Relaxed structures: Ba2MnWO6

In Ba2MnWO6, one O atom in 18 was replaced by N, F or S. All runs used one cell of 30 atoms, in which the atoms and the lattice relaxed.

Ba2MnWO6 (I4/mmm), spin-polarized, not the ground state, relaxed in PBEsol:
{"group": "I4/mmm", "cell": {"a": 5.715, "c": 8.193}, "sites": [["Ba", "4d", 0, 0.5, 0.25], ["Mn", "2a", 0, 0, 0], ["O", "4e", 0, 0, 0.2646], ["O", "8h", 0.2393, 0.2393, 0.5], ["W", "2b", 0, 0, 0.5]]}

N substituting for O in Ba2MnWO6 (I4/mmm), 1 in 18, spin-polarized, not the ground state, relaxed in PBEsol:
{"group": "Fmm2", "cell": {"a": 8.113, "b": 24.498, "c": 8.028}, "sites": [["Ba", "8b", 0.25, 0.25, 0.0831], ["Ba", "16e", 0.2424, 0.082, 0.5875], ["Mn", "4a", 0, 0, 0.3342], ["Mn", "8c", 0, 0.1658, 0.8352], ["N", "4a", 0, 0, 0.0847], ["O", "4a", 0, 0, 0.5682], ["O", "8c", 0, 0.0783, 0.8264], ["O", "8c", 0, 0.0877, 0.3321], ["O", "8c", 0, 0.167, 0.0927], ["O", "8c", 0, 0.1671, 0.5731], ["O", "8c", 0, 0.2451, 0.3322], ["O", "8d", 0.2376, 0, 0.8275], ["O", "16e", 0.2379, 0.1667, 0.3335], ["W", "4a", 0, 0, 0.8589], ["W", "8c", 0, 0.1664, 0.3325]]}

N substituting for O in Ba2MnWO6 (I4/mmm), 1 in 18, spin-polarized, not the ground state, relaxed in r2SCAN:
{"group": "Fmm2", "cell": {"a": 8.274, "b": 24.282, "c": 8.191}, "sites": [["Ba", "8b", 0.25, 0.25, 0.083], ["Ba", "16e", 0.2399, 0.0823, 0.5887], ["Mn", "4a", 0, 0, 0.3342], ["Mn", "8c", 0, 0.1657, 0.8361], ["N", "4a", 0, 0, 0.0853], ["O", "4a", 0, 0, 0.5568], ["O", "8c", 0, 0.0783, 0.8272], ["O", "8c", 0, 0.0854, 0.3309], ["O", "8c", 0, 0.1664, 0.5676], ["O", "8c", 0, 0.1665, 0.0978], ["O", "8c", 0, 0.2451, 0.3324], ["O", "8d", 0.23, 0, 0.8271], ["O", "16e", 0.2329, 0.1662, 0.3335], ["W", "4a", 0, 0, 0.8667], ["W", "8c", 0, 0.1661, 0.332]]}

F substituting for O in Ba2MnWO6 (I4/mmm), 1 in 18, spin-polarized, not the ground state, relaxed in PBEsol:
{"group": "Fmm2", "cell": {"a": 8.113, "b": 24.285, "c": 8.249}, "sites": [["Ba", "8b", 0.25, 0.25, 0.4184], ["Ba", "16e", 0.2469, 0.0867, 0.921], ["F", "4a", 0, 0, 0.9207], ["Mn", "4a", 0, 0, 0.6546], ["Mn", "8c", 0, 0.1676, 0.1704], ["O", "4a", 0, 0, 0.4063], ["O", "8c", 0, 0.0783, 0.1557], ["O", "8c", 0, 0.0858, 0.6725], ["O", "8c", 0, 0.1647, 0.4317], ["O", "8c", 0, 0.1667, 0.9031], ["O", "8c", 0, 0.2459, 0.6667], ["O", "8d", 0.2338, 0, 0.1545], ["O", "16e", 0.2386, 0.166, 0.6669], ["W", "4a", 0, 0, 0.1846], ["W", "8c", 0, 0.1666, 0.6681]]}

F substituting for O in Ba2MnWO6 (I4/mmm), 1 in 18, spin-polarized, not the ground state, relaxed in r2SCAN:
{"group": "Fmm2", "cell": {"a": 8.182, "b": 24.56, "c": 8.292}, "sites": [["Ba", "8b", 0.25, 0.25, 0.4176], ["Ba", "16e", 0.2474, 0.0868, 0.9201], ["F", "4a", 0, 0, 0.9204], ["Mn", "4a", 0, 0, 0.6558], ["Mn", "8c", 0, 0.1676, 0.1683], ["O", "4a", 0, 0, 0.4052], ["O", "8c", 0, 0.0777, 0.159], ["O", "8c", 0, 0.0866, 0.6709], ["O", "8c", 0, 0.1651, 0.4328], ["O", "8c", 0, 0.1666, 0.9022], ["O", "8c", 0, 0.2451, 0.6671], ["O", "8d", 0.2319, 0, 0.1564], ["O", "16e", 0.2366, 0.1661, 0.6674], ["W", "4a", 0, 0, 0.1848], ["W", "8c", 0, 0.1666, 0.6676]]}

S substituting for O in Ba2MnWO6 (I4/mmm), 1 in 18, spin-polarized, not the ground state, relaxed in PBEsol:
{"group": "Fmm2", "cell": {"a": 8.091, "b": 24.284, "c": 8.623}, "sites": [["Ba", "8b", 0.25, 0.25, 0.4275], ["Ba", "16e", 0.2468, 0.0884, 0.4264], ["Mn", "4a", 0, 0, 0.6454], ["Mn", "8c", 0, 0.1675, 0.1928], ["O", "4a", 0, 0, 0.408], ["O", "8c", 0, 0.0799, 0.1842], ["O", "8c", 0, 0.0902, 0.6411], ["O", "8c", 0, 0.1658, 0.8867], ["O", "8c", 0, 0.1718, 0.4317], ["O", "8c", 0, 0.2473, 0.66], ["O", "8d", 0.2314, 0, 0.1573], ["O", "16e", 0.239, 0.1679, 0.661], ["S", "4a", 0, 0, 0.9065], ["W", "4a", 0, 0, 0.1902], ["W", "8c", 0, 0.1682, 0.6686]]}

S substituting for O in Ba2MnWO6 (I4/mmm), 1 in 18, spin-polarized, not the ground state, relaxed in r2SCAN:
{"group": "Fmm2", "cell": {"a": 8.187, "b": 24.571, "c": 8.626}, "sites": [["Ba", "8b", 0.25, 0.25, 0.4221], ["Ba", "16e", 0.2468, 0.0885, 0.4225], ["Mn", "4a", 0, 0, 0.6442], ["Mn", "8c", 0, 0.1675, 0.1839], ["O", "4a", 0, 0, 0.4081], ["O", "8c", 0, 0.0791, 0.1869], ["O", "8c", 0, 0.091, 0.6444], ["O", "8c", 0, 0.1659, 0.8875], ["O", "8c", 0, 0.1717, 0.4346], ["O", "8c", 0, 0.2465, 0.6638], ["O", "8d", 0.2288, 0, 0.1616], ["O", "16e", 0.2366, 0.168, 0.6637], ["S", "4a", 0, 0, 0.9089], ["W", "4a", 0, 0, 0.1908], ["W", "8c", 0, 0.1681, 0.6668]]}
